Relaxed structures: SrCaO2

In SrCaO2, one O atom in 14 was replaced by N, P or As. All runs used one cell of 28 atoms, in which the atoms and the lattice relaxed.

N substituting for O in SrCaO2 (R-3m), 1 in 14, spin-polarized, relaxed in r2SCAN (VASP):
{"group": "R3", "cell": {"a": 9.376, "c": 17.305}, "sites": [["Ca", "3a", 0, 0, 0.7147], ["Ca", "9b", 0.0458, 0.2369, 0.3806], ["Ca", "9b", 0.1377, 0.7155, 0.7144], ["N", "3a", 0, 0, 0.9701], ["O", "3a", 0, 0, 0.4596], ["O", "9b", 0.0455, 0.2356, 0.6359], ["O", "9b", 0.0491, 0.2381, 0.1258], ["O", "9b", 0.143, 0.7116, 0.969], ["O", "9b", 0.1445, 0.7153, 0.46], ["Sr", "3a", 0, 0, 0.2134], ["Sr", "9b", 0.0485, 0.2426, 0.8805], ["Sr", "9b", 0.1422, 0.7127, 0.2145]]}

N substituting for O in SrCaO2 (R-3m), 1 in 14, spin-polarized, relaxed in LDA (VASP):
{"group": "R3", "cell": {"a": 9.19, "c": 17.03}, "sites": [["Ca", "3a", 0, 0, 0.7149], ["Ca", "9b", 0.0463, 0.237, 0.3806], ["Ca", "9b", 0.139, 0.7153, 0.7148], ["N", "3a", 0, 0, 0.9698], ["O", "3a", 0, 0, 0.4594], ["O", "9b", 0.0461, 0.2362, 0.6363], ["O", "9b", 0.0478, 0.2387, 0.1257], ["O", "9b", 0.1429, 0.7146, 0.4593], ["O", "9b", 0.1432, 0.7125, 0.9692], ["Sr", "3a", 0, 0, 0.2133], ["Sr", "9b", 0.048, 0.2414, 0.8804], ["Sr", "9b", 0.1422, 0.7127, 0.2147]]}

P substituting for O in SrCaO2 (R-3m), 1 in 14, spin-polarized, relaxed in r2SCAN (VASP):
{"group": "R3", "cell": {"a": 9.528, "c": 17.493}, "sites": [["Ca", "3a", 0, 0, 0.8588], ["Ca", "9b", 0.0375, 0.2314, 0.5217], ["Ca", "9b", 0.1146, 0.7138, 0.8593], ["O", "3a", 0, 0, 0.6027], ["O", "9b", 0.041, 0.23, 0.7801], ["O", "9b", 0.0624, 0.2459, 0.27], ["O", "9b", 0.1434, 0.7052, 0.1112], ["O", "9b", 0.149, 0.7201, 0.6037], ["P", "3a", 0, 0, 0.1158], ["Sr", "3a", 0, 0, 0.3523], ["Sr", "9b", 0.0499, 0.2571, 0.0185], ["Sr", "9b", 0.1403, 0.7066, 0.3589]]}

P substituting for O in SrCaO2 (R-3m), 1 in 14, spin-polarized, relaxed in LDA (VASP):
{"group": "R3", "cell": {"a": 9.331, "c": 17.215}, "sites": [["Ca", "3a", 0, 0, 0.7165], ["Ca", "9b", 0.038, 0.2315, 0.3789], ["Ca", "9b", 0.117, 0.7148, 0.7171], ["O", "3a", 0, 0, 0.4596], ["O", "9b", 0.0418, 0.2312, 0.6377], ["O", "9b", 0.0606, 0.2459, 0.1265], ["O", "9b", 0.1434, 0.7064, 0.9684], ["O", "9b", 0.1478, 0.7197, 0.4604], ["P", "3a", 0, 0, 0.9727], ["Sr", "3a", 0, 0, 0.2088], ["Sr", "9b", 0.0496, 0.2565, 0.8757], ["Sr", "9b", 0.14, 0.7065, 0.2161]]}

As substituting for O in SrCaO2 (R-3m), 1 in 14, spin-polarized, relaxed in r2SCAN (VASP):
{"group": "R3", "cell": {"a": 9.56, "c": 17.522}, "sites": [["As", "3a", 0, 0, 0.026], ["Ca", "3a", 0, 0, 0.2839], ["Ca", "9b", 0.0457, 0.7756, 0.9504], ["Ca", "9b", 0.1387, 0.4364, 0.2881], ["O", "3a", 0, 0, 0.5402], ["O", "9b", 0.0373, 0.8102, 0.6983], ["O", "9b", 0.0548, 0.8169, 0.2056], ["O", "9b", 0.1447, 0.4377, 0.029], ["O", "9b", 0.1511, 0.4182, 0.5389], ["Sr", "3a", 0, 0, 0.7915], ["Sr", "9b", 0.0389, 0.8069, 0.4505], ["Sr", "9b", 0.1242, 0.4074, 0.7919]]}

As substituting for O in SrCaO2 (R-3m), 1 in 14, spin-polarized, relaxed in LDA (VASP):
{"group": "R3", "cell": {"a": 9.362, "c": 17.238}, "sites": [["As", "3a", 0, 0, 0.0261], ["Ca", "3a", 0, 0, 0.2832], ["Ca", "9b", 0.047, 0.778, 0.9497], ["Ca", "9b", 0.139, 0.4363, 0.2881], ["O", "3a", 0, 0, 0.5405], ["O", "9b", 0.0385, 0.8101, 0.6983], ["O", "9b", 0.0543, 0.8158, 0.206], ["O", "9b", 0.1442, 0.4364, 0.0286], ["O", "9b", 0.1493, 0.4183, 0.5396], ["Sr", "3a", 0, 0, 0.7924], ["Sr", "9b", 0.0388, 0.8065, 0.4504], ["Sr", "9b", 0.1244, 0.4079, 0.7918]]}
